Relaxed structures: ScPdP

In ScPdP, one Pd atom in 9 was replaced by Ag, Pt or Au. All runs used one cell of 27 atoms, in which the atoms and the lattice relaxed.

ScPdP (P31m), relaxed in r2SCAN:
{"group": "P31m", "cell": {"a": 6.6, "c": 3.78}, "sites": [["P", "1a", 0, 0, 0.0001], ["P", "2b", "1/3", "2/3", 0.4998], ["Pd", "3c", 0, 0.7351, 0.5002], ["Sc", "3c", 0, 0.4044, 0.9999]]}

ScPdP (started in P31m), relaxed in PBEsol:
{"group": "P-62m", "cell": {"a": 6.531, "c": 3.747}, "sites": [["P", "1a", 0, 0, 0], ["P", "2d", "1/3", "2/3", 0.5], ["Pd", "3g", 0, 0.7382, 0.5], ["Sc", "3f", 0, 0.4063, 0]]}

Ag substituting for Pd in ScPdP (P31m), 1 in 9, relaxed in r2SCAN:
27
Lattice="-6.6105 0 -3.8016 3.3047 5.7136 -3.8006 3.3047 -5.7136 -3.8006" pbc="T T T"
P 0.03 0 -11.354
Sc -1.352 -2.309 -7.61
P -0.011 0 -7.604
Sc 2.653 0 -7.587
Sc -1.352 2.309 -7.61
Pd -2.442 -4.193 -5.692
P -0.03 -3.788 -5.704
P -3.309 -1.898 -5.698
P 3.299 -1.912 -5.703
Pd 0.876 -1.521 -5.711
Pd -1.751 0 -5.683
Pd 4.853 0 -5.73
Pd 0.876 1.521 -5.711
P -3.309 1.898 -5.698
P 3.299 1.912 -5.703
P -0.03 3.788 -5.704
Pd -2.442 4.193 -5.692
Sc 1.97 -3.373 -3.779
Sc -1.34 -2.325 -3.814
Sc -3.943 0 -3.811
P 0.037 0 -3.846
Sc 2.695 0 -3.805
Sc -1.34 2.325 -3.814
Sc 1.97 3.373 -3.779
Pd 0.869 -1.508 -1.899
Ag -1.66 0 -1.893
Pd 0.869 1.508 -1.899

Ag substituting for Pd in ScPdP (P31m), 1 in 9, relaxed in PBEsol:
27
Lattice="-6.5411 0 -3.7727 3.2702 5.6493 -3.772 3.2702 -5.6493 -3.772" pbc="T T T"
P 0.033 0 -11.273
Sc -1.343 -2.294 -7.553
Sc -1.343 2.294 -7.553
P -0.011 0 -7.547
Sc 2.641 0 -7.534
P -0.034 -3.739 -5.659
P -3.272 -1.877 -5.655
P 3.266 -1.891 -5.662
Pd 0.858 -1.484 -5.669
Pd 4.823 0 -5.683
Pd 0.858 1.484 -5.669
P -3.272 1.877 -5.655
P 3.266 1.891 -5.662
P -0.034 3.739 -5.659
Pd -2.425 -4.163 -5.648
Pd -1.713 0 -5.644
Pd -2.425 4.163 -5.648
Sc 1.943 -3.329 -3.755
Sc -1.332 -2.304 -3.78
Sc -3.886 0 -3.778
P 0.039 0 -3.812
Sc 2.679 0 -3.776
Sc -1.332 2.304 -3.78
Sc 1.943 3.329 -3.755
Pd 0.855 -1.473 -1.885
Ag -1.647 0 -1.878
Pd 0.855 1.473 -1.885

Pt substituting for Pd in ScPdP (P31m), 1 in 9, relaxed in r2SCAN:
27
Lattice="-6.5962 0 -3.7831 3.298 5.7165 -3.7829 3.298 -5.7165 -3.7829" pbc="T T T"
Sc -1.33 -2.315 -7.568
P 0.005 0 -7.564
Sc 2.669 0 -7.557
Sc -1.33 2.315 -7.568
Pd -2.42 -4.202 -5.674
P -0.003 -3.813 -5.675
P -3.293 -1.907 -5.678
P 3.3 -1.902 -5.673
Pd 0.873 -1.52 -5.671
Pd -1.741 0 -5.691
Pd 4.854 0 -5.653
Pd 0.873 1.52 -5.671
P -3.293 1.907 -5.678
P 3.3 1.902 -5.673
P -0.003 3.813 -5.675
Pd -2.42 4.202 -5.674
Sc 1.963 -3.413 -3.787
Sc -1.334 -2.307 -3.777
Sc -3.927 0 -3.796
P -0.005 0 -3.78
Sc 2.667 0 -3.78
Sc -1.334 2.307 -3.777
Sc 1.963 3.413 -3.787
Pd 0.88 -1.519 -1.893
Pt -1.787 0 -1.893
Pd 0.88 1.519 -1.893
P -0.007 0 -0.005

Pt substituting for Pd in ScPdP (P31m), 1 in 9, relaxed in PBEsol:
27
Lattice="-6.5267 0 -3.7523 3.2633 5.6566 -3.7522 3.2633 -5.6566 -3.7522" pbc="T T T"
Sc -1.323 -2.302 -7.507
P 0.004 0 -7.503
Sc 2.652 0 -7.496
P 6.523 0 -7.504
Sc -1.323 2.302 -7.507
Pd -2.406 -4.176 -5.628
P -0.004 -3.772 -5.628
P -3.259 -1.885 -5.631
P 3.266 -1.883 -5.626
Pd 0.855 -1.485 -5.626
Pd -1.701 0 -5.642
Pd 4.823 0 -5.613
Pd 0.855 1.485 -5.626
P -3.259 1.885 -5.631
P 3.266 1.883 -5.626
P -0.004 3.772 -5.628
Pd -2.406 4.176 -5.628
Sc 1.937 -3.365 -3.754
Sc -3.875 0 -3.763
P -0.001 0 -3.754
Sc 1.937 3.365 -3.754
Sc -1.326 -2.294 -3.748
Sc 2.652 0 -3.75
Sc -1.326 2.294 -3.748
Pd 0.857 -1.484 -1.878
Pt -1.74 0 -1.878
Pd 0.857 1.484 -1.878

Au substituting for Pd in ScPdP (P31m), 1 in 9, relaxed in r2SCAN:
27
Lattice="-6.6067 0 -3.8022 3.3034 5.7122 -3.8022 3.3034 -5.7122 -3.8022" pbc="T T T"
P 0.029 0 -11.363
Sc -1.347 -2.311 -7.617
P -0.005 0 -7.605
Sc 2.659 0 -7.586
Sc -1.347 2.311 -7.617
Pd -2.438 -4.192 -5.692
P -0.041 -3.775 -5.704
P -3.301 -1.897 -5.702
P 3.302 -1.908 -5.705
Pd 0.88 -1.521 -5.714
Pd -1.741 0 -5.701
Pd 4.858 0 -5.715
Pd 0.88 1.521 -5.714
P -3.301 1.897 -5.702
P 3.302 1.908 -5.705
P -0.041 3.775 -5.704
Pd -2.438 4.192 -5.692
Sc 1.97 -3.382 -3.786
Sc -1.337 -2.315 -3.806
Sc -3.935 0 -3.819
P 0.035 0 -3.844
Sc 2.695 0 -3.803
Sc -1.337 2.315 -3.806
Sc 1.97 3.382 -3.786
Pd 0.877 -1.51 -1.903
Au -1.721 0 -1.891
Pd 0.877 1.51 -1.903

Au substituting for Pd in ScPdP (P31m), 1 in 9, relaxed in PBEsol:
27
Lattice="-6.5384 0 -3.7745 3.2693 5.6491 -3.7747 3.2693 -5.6491 -3.7747" pbc="T T T"
P 0.034 0 -11.281
Sc -1.339 -2.297 -7.561
P -0.008 0 -7.551
Sc -1.339 2.297 -7.561
Sc 2.644 0 -7.535
P -0.044 -3.729 -5.662
P -3.267 -1.876 -5.66
P 3.269 -1.887 -5.665
Pd 0.863 -1.485 -5.674
Pd -1.704 0 -5.659
Pd 4.827 0 -5.675
Pd 0.863 1.485 -5.674
P -3.267 1.876 -5.66
P 3.269 1.887 -5.665
P -0.044 3.729 -5.662
Pd -2.423 -4.162 -5.649
Pd -2.423 4.162 -5.649
Sc 1.944 -3.336 -3.762
Sc -1.329 -2.295 -3.775
Sc -3.882 0 -3.786
P 0.041 0 -3.816
Sc 2.68 0 -3.776
Sc -1.329 2.295 -3.775
Sc 1.944 3.336 -3.762
Pd 0.859 -1.476 -1.889
Au -1.695 0 -1.877
Pd 0.859 1.476 -1.889
